Relaxed structures: ZnCd2Se3

A uniaxial stress strained ZnCd2Se3 along [0001]. Positive strain is tensile. Indices refer to the conventional cell of the ordered crystal (P3m1). On the cubic axes of the simpler crystal in which Zn and Cd aren't told apart, [0001] is of the type <111>. The atoms and the rest of the lattice relaxed, so that the only stress is the imposed one.

ZnCd2Se3 (P3m1), relaxed in PBEsol+U (VASP):
{"group": "P3m1", "cell": {"a": 4.184, "c": 20.67}, "sites": [["Cd", "1a", 0, 0, 0.5068], ["Cd", "1b", "1/3", "2/3", 0.1572], ["Cd", "1c", "2/3", "1/3", 0.3321], ["Cd", "1c", "2/3", "1/3", 0.8319], ["Se", "1a", 0, 0, 0.38], ["Se", "1a", 0, 0, 0.8797], ["Se", "1b", "1/3", "2/3", 0.0299], ["Se", "1b", "1/3", "2/3", 0.5544], ["Se", "1c", "2/3", "1/3", 0.2053], ["Se", "1c", "2/3", "1/3", 0.7046], ["Zn", "1a", 0, 0, 0.9967], ["Zn", "1b", "1/3", "2/3", 0.6714]]}

ZnCd2Se3 (P3m1), -1% uniaxial strain along [0001], relaxed in HSE06 (our DFT code):
{"group": "P3m1", "cell": {"a": 4.245, "c": 20.673}, "sites": [["Cd", "1a", 0, 0, 0.5065], ["Cd", "1b", "1/3", "2/3", 0.1591], ["Cd", "1c", "2/3", "1/3", 0.3329], ["Cd", "1c", "2/3", "1/3", 0.8327], ["Se", "1a", 0, 0, 0.3789], ["Se", "1a", 0, 0, 0.8785], ["Se", "1b", "1/3", "2/3", 0.0312], ["Se", "1b", "1/3", "2/3", 0.552], ["Se", "1c", "2/3", "1/3", 0.2053], ["Se", "1c", "2/3", "1/3", 0.7048], ["Zn", "1a", 0, 0, 0.9972], ["Zn", "1b", "1/3", "2/3", 0.6708]]}

ZnCd2Se3 (P3m1), -1% uniaxial strain along [0001], relaxed in PBEsol (our DFT code):
{"group": "P3m1", "cell": {"a": 4.198, "c": 20.466}, "sites": [["Cd", "1a", 0, 0, 0.5067], ["Cd", "1b", "1/3", "2/3", 0.1585], ["Cd", "1c", "2/3", "1/3", 0.3327], ["Cd", "1c", "2/3", "1/3", 0.8325], ["Se", "1a", 0, 0, 0.3792], ["Se", "1a", 0, 0, 0.8788], ["Se", "1b", "1/3", "2/3", 0.0305], ["Se", "1b", "1/3", "2/3", 0.5527], ["Se", "1c", "2/3", "1/3", 0.2052], ["Se", "1c", "2/3", "1/3", 0.7045], ["Zn", "1a", 0, 0, 0.9974], ["Zn", "1b", "1/3", "2/3", 0.6714]]}

ZnCd2Se3 (P3m1), -1% uniaxial strain along [0001], relaxed in r2SCAN (our DFT code):
{"group": "P3m1", "cell": {"a": 4.229, "c": 20.643}, "sites": [["Cd", "1a", 0, 0, 0.5068], ["Cd", "1b", "1/3", "2/3", 0.1584], ["Cd", "1c", "2/3", "1/3", 0.3327], ["Cd", "1c", "2/3", "1/3", 0.8325], ["Se", "1a", 0, 0, 0.3794], ["Se", "1a", 0, 0, 0.8789], ["Se", "1b", "1/3", "2/3", 0.0304], ["Se", "1b", "1/3", "2/3", 0.553], ["Se", "1c", "2/3", "1/3", 0.2052], ["Se", "1c", "2/3", "1/3", 0.7046], ["Zn", "1a", 0, 0, 0.997], ["Zn", "1b", "1/3", "2/3", 0.6711]]}

ZnCd2Se3 (P3m1), -1% uniaxial strain along [0001], relaxed in PBEsol+U (VASP):
{"group": "P3m1", "cell": {"a": 4.197, "c": 20.464}, "sites": [["Cd", "1a", 0, 0, 0.5073], ["Cd", "1b", "1/3", "2/3", 0.1576], ["Cd", "1c", "2/3", "1/3", 0.3326], ["Cd", "1c", "2/3", "1/3", 0.8323], ["Se", "1a", 0, 0, 0.3796], ["Se", "1a", 0, 0, 0.8792], ["Se", "1b", "1/3", "2/3", 0.0294], ["Se", "1b", "1/3", "2/3", 0.5539], ["Se", "1c", "2/3", "1/3", 0.2049], ["Se", "1c", "2/3", "1/3", 0.7041], ["Zn", "1a", 0, 0, 0.9971], ["Zn", "1b", "1/3", "2/3", 0.6718]]}

ZnCd2Se3 (P3m1), -1% uniaxial strain along [0001], relaxed in LDA (CP2K):
{"group": "P3m1", "cell": {"a": 4.166, "c": 20.327}, "sites": [["Cd", "1a", 0, 0, 0.5066], ["Cd", "1b", "1/3", "2/3", 0.1582], ["Cd", "1c", "2/3", "1/3", 0.3325], ["Cd", "1c", "2/3", "1/3", 0.8323], ["Se", "1a", 0, 0, 0.3792], ["Se", "1a", 0, 0, 0.879], ["Se", "1b", "1/3", "2/3", 0.0302], ["Se", "1b", "1/3", "2/3", 0.5531], ["Se", "1c", "2/3", "1/3", 0.2051], ["Se", "1c", "2/3", "1/3", 0.7043], ["Zn", "1a", 0, 0, 0.9977], ["Zn", "1b", "1/3", "2/3", 0.6717]]}

ZnCd2Se3 (P3m1), -2% uniaxial strain along [0001], relaxed in HSE06 (our DFT code):
{"group": "P3m1", "cell": {"a": 4.258, "c": 20.465}, "sites": [["Cd", "1a", 0, 0, 0.507], ["Cd", "1b", "1/3", "2/3", 0.1596], ["Cd", "1c", "2/3", "1/3", 0.3334], ["Cd", "1c", "2/3", "1/3", 0.8332], ["Se", "1a", 0, 0, 0.3785], ["Se", "1a", 0, 0, 0.878], ["Se", "1b", "1/3", "2/3", 0.0307], ["Se", "1b", "1/3", "2/3", 0.5516], ["Se", "1c", "2/3", "1/3", 0.2049], ["Se", "1c", "2/3", "1/3", 0.7043], ["Zn", "1a", 0, 0, 0.9976], ["Zn", "1b", "1/3", "2/3", 0.6712]]}

ZnCd2Se3 (P3m1), -2% uniaxial strain along [0001], relaxed in PBEsol (our DFT code):
{"group": "P3m1", "cell": {"a": 4.212, "c": 20.259}, "sites": [["Cd", "1a", 0, 0, 0.5071], ["Cd", "1b", "1/3", "2/3", 0.159], ["Cd", "1c", "2/3", "1/3", 0.3332], ["Cd", "1c", "2/3", "1/3", 0.8329], ["Se", "1a", 0, 0, 0.3787], ["Se", "1a", 0, 0, 0.8783], ["Se", "1b", "1/3", "2/3", 0.03], ["Se", "1b", "1/3", "2/3", 0.5523], ["Se", "1c", "2/3", "1/3", 0.2048], ["Se", "1c", "2/3", "1/3", 0.704], ["Zn", "1a", 0, 0, 0.9979], ["Zn", "1b", "1/3", "2/3", 0.6718]]}

ZnCd2Se3 (P3m1), -2% uniaxial strain along [0001], relaxed in r2SCAN (our DFT code):
{"group": "P3m1", "cell": {"a": 4.242, "c": 20.434}, "sites": [["Cd", "1a", 0, 0, 0.5073], ["Cd", "1b", "1/3", "2/3", 0.1589], ["Cd", "1c", "2/3", "1/3", 0.3332], ["Cd", "1c", "2/3", "1/3", 0.833], ["Se", "1a", 0, 0, 0.3789], ["Se", "1a", 0, 0, 0.8784], ["Se", "1b", "1/3", "2/3", 0.03], ["Se", "1b", "1/3", "2/3", 0.5525], ["Se", "1c", "2/3", "1/3", 0.2048], ["Se", "1c", "2/3", "1/3", 0.7041], ["Zn", "1a", 0, 0, 0.9975], ["Zn", "1b", "1/3", "2/3", 0.6715]]}

ZnCd2Se3 (P3m1), -2% uniaxial strain along [0001], relaxed in PBEsol+U (VASP):
{"group": "P3m1", "cell": {"a": 4.211, "c": 20.257}, "sites": [["Cd", "1a", 0, 0, 0.5078], ["Cd", "1b", "1/3", "2/3", 0.1581], ["Cd", "1c", "2/3", "1/3", 0.3331], ["Cd", "1c", "2/3", "1/3", 0.8328], ["Se", "1a", 0, 0, 0.3792], ["Se", "1a", 0, 0, 0.8788], ["Se", "1b", "1/3", "2/3", 0.0289], ["Se", "1b", "1/3", "2/3", 0.5535], ["Se", "1c", "2/3", "1/3", 0.2045], ["Se", "1c", "2/3", "1/3", 0.7036], ["Zn", "1a", 0, 0, 0.9975], ["Zn", "1b", "1/3", "2/3", 0.6722]]}

ZnCd2Se3 (P3m1), -2% uniaxial strain along [0001], relaxed in LDA (CP2K):
{"group": "P3m1", "cell": {"a": 4.179, "c": 20.122}, "sites": [["Cd", "1a", 0, 0, 0.5071], ["Cd", "1b", "1/3", "2/3", 0.1587], ["Cd", "1c", "2/3", "1/3", 0.3331], ["Cd", "1c", "2/3", "1/3", 0.8328], ["Se", "1a", 0, 0, 0.3787], ["Se", "1a", 0, 0, 0.8786], ["Se", "1b", "1/3", "2/3", 0.0297], ["Se", "1b", "1/3", "2/3", 0.5526], ["Se", "1c", "2/3", "1/3", 0.2046], ["Se", "1c", "2/3", "1/3", 0.7038], ["Zn", "1a", 0, 0, 0.9981], ["Zn", "1b", "1/3", "2/3", 0.6721]]}

ZnCd2Se3 (P3m1), -3% uniaxial strain along [0001], relaxed in HSE06 (our DFT code):
{"group": "P3m1", "cell": {"a": 4.272, "c": 20.256}, "sites": [["Cd", "1a", 0, 0, 0.5075], ["Cd", "1b", "1/3", "2/3", 0.1601], ["Cd", "1c", "2/3", "1/3", 0.3339], ["Cd", "1c", "2/3", "1/3", 0.8337], ["Se", "1a", 0, 0, 0.378], ["Se", "1a", 0, 0, 0.8775], ["Se", "1b", "1/3", "2/3", 0.0303], ["Se", "1b", "1/3", "2/3", 0.5511], ["Se", "1c", "2/3", "1/3", 0.2045], ["Se", "1c", "2/3", "1/3", 0.7038], ["Zn", "1a", 0, 0, 0.998], ["Zn", "1b", "1/3", "2/3", 0.6716]]}

ZnCd2Se3 (P3m1), -3% uniaxial strain along [0001], relaxed in PBEsol (our DFT code):
{"group": "P3m1", "cell": {"a": 4.226, "c": 20.052}, "sites": [["Cd", "1a", 0, 0, 0.5077], ["Cd", "1b", "1/3", "2/3", 0.1595], ["Cd", "1c", "2/3", "1/3", 0.3337], ["Cd", "1c", "2/3", "1/3", 0.8335], ["Se", "1a", 0, 0, 0.3782], ["Se", "1a", 0, 0, 0.8778], ["Se", "1b", "1/3", "2/3", 0.0295], ["Se", "1b", "1/3", "2/3", 0.5518], ["Se", "1c", "2/3", "1/3", 0.2043], ["Se", "1c", "2/3", "1/3", 0.7035], ["Zn", "1a", 0, 0, 0.9983], ["Zn", "1b", "1/3", "2/3", 0.6723]]}

ZnCd2Se3 (P3m1), -3% uniaxial strain along [0001], relaxed in r2SCAN (our DFT code):
{"group": "P3m1", "cell": {"a": 4.256, "c": 20.226}, "sites": [["Cd", "1a", 0, 0, 0.5078], ["Cd", "1b", "1/3", "2/3", 0.1594], ["Cd", "1c", "2/3", "1/3", 0.3337], ["Cd", "1c", "2/3", "1/3", 0.8335], ["Se", "1a", 0, 0, 0.3784], ["Se", "1a", 0, 0, 0.8779], ["Se", "1b", "1/3", "2/3", 0.0296], ["Se", "1b", "1/3", "2/3", 0.5519], ["Se", "1c", "2/3", "1/3", 0.2043], ["Se", "1c", "2/3", "1/3", 0.7036], ["Zn", "1a", 0, 0, 0.9979], ["Zn", "1b", "1/3", "2/3", 0.6719]]}

ZnCd2Se3 (P3m1), -3% uniaxial strain along [0001], relaxed in PBEsol+U (VASP):
{"group": "P3m1", "cell": {"a": 4.225, "c": 20.051}, "sites": [["Cd", "1a", 0, 0, 0.5083], ["Cd", "1b", "1/3", "2/3", 0.1586], ["Cd", "1c", "2/3", "1/3", 0.3337], ["Cd", "1c", "2/3", "1/3", 0.8333], ["Se", "1a", 0, 0, 0.3787], ["Se", "1a", 0, 0, 0.8783], ["Se", "1b", "1/3", "2/3", 0.0284], ["Se", "1b", "1/3", "2/3", 0.553], ["Se", "1c", "2/3", "1/3", 0.204], ["Se", "1c", "2/3", "1/3", 0.7031], ["Zn", "1a", 0, 0, 0.998], ["Zn", "1b", "1/3", "2/3", 0.6727]]}

ZnCd2Se3 (P3m1), -3% uniaxial strain along [0001], relaxed in LDA (CP2K):
{"group": "P3m1", "cell": {"a": 4.193, "c": 19.917}, "sites": [["Cd", "1a", 0, 0, 0.5077], ["Cd", "1b", "1/3", "2/3", 0.1592], ["Cd", "1c", "2/3", "1/3", 0.3336], ["Cd", "1c", "2/3", "1/3", 0.8333], ["Se", "1a", 0, 0, 0.3782], ["Se", "1a", 0, 0, 0.8781], ["Se", "1b", "1/3", "2/3", 0.0292], ["Se", "1b", "1/3", "2/3", 0.5522], ["Se", "1c", "2/3", "1/3", 0.2042], ["Se", "1c", "2/3", "1/3", 0.7033], ["Zn", "1a", 0, 0, 0.9985], ["Zn", "1b", "1/3", "2/3", 0.6726]]}

ZnCd2Se3 (P3m1), -3% uniaxial strain along [0001], other dimensions held, relaxed in HSE06 (our DFT code):
{"group": "P3m1", "cell": {"a": 4.233, "c": 20.256}, "sites": [["Cd", "1a", 0, 0, 0.5072], ["Cd", "1b", "1/3", "2/3", 0.1595], ["Cd", "1c", "2/3", "1/3", 0.3335], ["Cd", "1c", "2/3", "1/3", 0.8333], ["Se", "1a", 0, 0, 0.3783], ["Se", "1a", 0, 0, 0.8779], ["Se", "1b", "1/3", "2/3", 0.0303], ["Se", "1b", "1/3", "2/3", 0.5516], ["Se", "1c", "2/3", "1/3", 0.2047], ["Se", "1c", "2/3", "1/3", 0.704], ["Zn", "1a", 0, 0, 0.998], ["Zn", "1b", "1/3", "2/3", 0.6717]]}

ZnCd2Se3 (P3m1), -3% uniaxial strain along [0001], other dimensions held, relaxed in PBEsol (our DFT code):
{"group": "P3m1", "cell": {"a": 4.185, "c": 20.052}, "sites": [["Cd", "1a", 0, 0, 0.5074], ["Cd", "1b", "1/3", "2/3", 0.1588], ["Cd", "1c", "2/3", "1/3", 0.3333], ["Cd", "1c", "2/3", "1/3", 0.833], ["Se", "1a", 0, 0, 0.3786], ["Se", "1a", 0, 0, 0.8782], ["Se", "1b", "1/3", "2/3", 0.0295], ["Se", "1b", "1/3", "2/3", 0.5524], ["Se", "1c", "2/3", "1/3", 0.2045], ["Se", "1c", "2/3", "1/3", 0.7037], ["Zn", "1a", 0, 0, 0.9983], ["Zn", "1b", "1/3", "2/3", 0.6724]]}

ZnCd2Se3 (P3m1), -3% uniaxial strain along [0001], other dimensions held, relaxed in r2SCAN (our DFT code):
{"group": "P3m1", "cell": {"a": 4.216, "c": 20.226}, "sites": [["Cd", "1a", 0, 0, 0.5075], ["Cd", "1b", "1/3", "2/3", 0.1588], ["Cd", "1c", "2/3", "1/3", 0.3333], ["Cd", "1c", "2/3", "1/3", 0.833], ["Se", "1a", 0, 0, 0.3788], ["Se", "1a", 0, 0, 0.8783], ["Se", "1b", "1/3", "2/3", 0.0296], ["Se", "1b", "1/3", "2/3", 0.5525], ["Se", "1c", "2/3", "1/3", 0.2046], ["Se", "1c", "2/3", "1/3", 0.7038], ["Zn", "1a", 0, 0, 0.9979], ["Zn", "1b", "1/3", "2/3", 0.6721]]}

ZnCd2Se3 (P3m1), -3% uniaxial strain along [0001], other dimensions held, relaxed in PBEsol+U (VASP):
{"group": "P3m1", "cell": {"a": 4.184, "c": 20.051}, "sites": [["Cd", "1a", 0, 0, 0.5081], ["Cd", "1b", "1/3", "2/3", 0.1579], ["Cd", "1c", "2/3", "1/3", 0.3332], ["Cd", "1c", "2/3", "1/3", 0.8328], ["Se", "1a", 0, 0, 0.3791], ["Se", "1a", 0, 0, 0.8787], ["Se", "1b", "1/3", "2/3", 0.0283], ["Se", "1b", "1/3", "2/3", 0.5537], ["Se", "1c", "2/3", "1/3", 0.2042], ["Se", "1c", "2/3", "1/3", 0.7033], ["Zn", "1a", 0, 0, 0.9979], ["Zn", "1b", "1/3", "2/3", 0.6729]]}

ZnCd2Se3 (P3m1), -3% uniaxial strain along [0001], other dimensions held, relaxed in LDA (CP2K):
{"group": "P3m1", "cell": {"a": 4.152, "c": 19.917}, "sites": [["Cd", "1a", 0, 0, 0.5074], ["Cd", "1b", "1/3", "2/3", 0.1585], ["Cd", "1c", "2/3", "1/3", 0.3331], ["Cd", "1c", "2/3", "1/3", 0.8328], ["Se", "1a", 0, 0, 0.3786], ["Se", "1a", 0, 0, 0.8785], ["Se", "1b", "1/3", "2/3", 0.0292], ["Se", "1b", "1/3", "2/3", 0.5527], ["Se", "1c", "2/3", "1/3", 0.2044], ["Se", "1c", "2/3", "1/3", 0.7035], ["Zn", "1a", 0, 0, 0.9985], ["Zn", "1b", "1/3", "2/3", 0.6727]]}
